Magnetic moments of La3Ni13B2 (P6/mmm)

The starting structure is Materials Project mp-1190121.

Method
VASP relaxed the atoms and the lattice in PBE, with PBE PAW potentials (B, Ni_pv, La), a 520 eV cutoff, Gaussian smearing of 0.1 eV and 6×6×3 k-points along the computed cell's own vectors. The spins are collinear and spin–orbit coupling is left out, so no moment has an orbital part. An atom's moment is the part within a sphere round it, so the atoms' moments needn't add up to the cell's.

Computing times, on virtual CPUs of a shared server
Method | k-points | Work | Runs | Total CPU time
PBE (VASP) | 6×6×3 | 1 cell of 18 atoms, relaxed | 4 | 5.8 h
A total includes any relaxation, mostly from another method's geometry, and further runs for band edges, spin states, other properties or references, whose cells and meshes can differ.

The PBE formation energy is against the pure elements, each relaxed by the same method, and has no fitted corrections. In a test on known compounds, such values lay typically 0.05 eV per atom from measured enthalpies, and over 0.18 in one case of ten. It doesn't show whether the crystal is stable against other compounds.

Structure
The crystal is hexagonal (P6/mmm). Its 18-atom cell in extended XYZ format, in Å:
18
Lattice="2.5282 -4.379 0 2.5282 4.379 0 0 0 10.9562" pbc="T T T"
B 2.528 2.919 0
B 2.528 -2.919 0
Ni 0 0 5.478
Ni 1.264 2.189 5.478
Ni 1.264 -2.189 5.478
Ni 2.528 2.919 7.468
Ni 2.528 -2.919 7.468
Ni 2.528 -2.919 3.489
Ni 2.528 2.919 3.489
Ni 0 0 9.513
Ni 1.264 2.189 9.513
Ni 1.264 -2.189 9.513
Ni 0 0 1.444
Ni 1.264 2.189 1.444
Ni 1.264 -2.189 1.444
La 2.528 0 0
La 2.528 0 7.358
La 2.528 0 3.599

Spin moments in μB, in the same order of atoms:
PBE: 0.00 0.00 0.21 0.21 0.21 0.12 0.12 0.12 0.12 0.00 0.00 0.00 0.00 0.00 0.00 −0.01 −0.02 −0.02

Results
Property | Method and value
Net spin moment of the 18-atom cell | PBE gives 0.95 μB
Formation energy | PBE gives −0.369 eV/atom
Volume | PBE gives 13.48 Å³ per atom

In PBE the state given has parallel spins, and no gap or one of under 0.1 eV. Its spins started with sizes of 1.5 μB on Ni. The crystal was first relaxed from a start with parallel spins, and two other patterns of signs were then tried at that geometry. Both ended with much the same moments as the first. An order that wasn't tried may lie lower. The relaxation kept the symmetry of the atoms and their starting spins. Any distortions of under 0.02 Å were then averaged out. The crystal started in the space group Cmmm and ended in P6/mmm.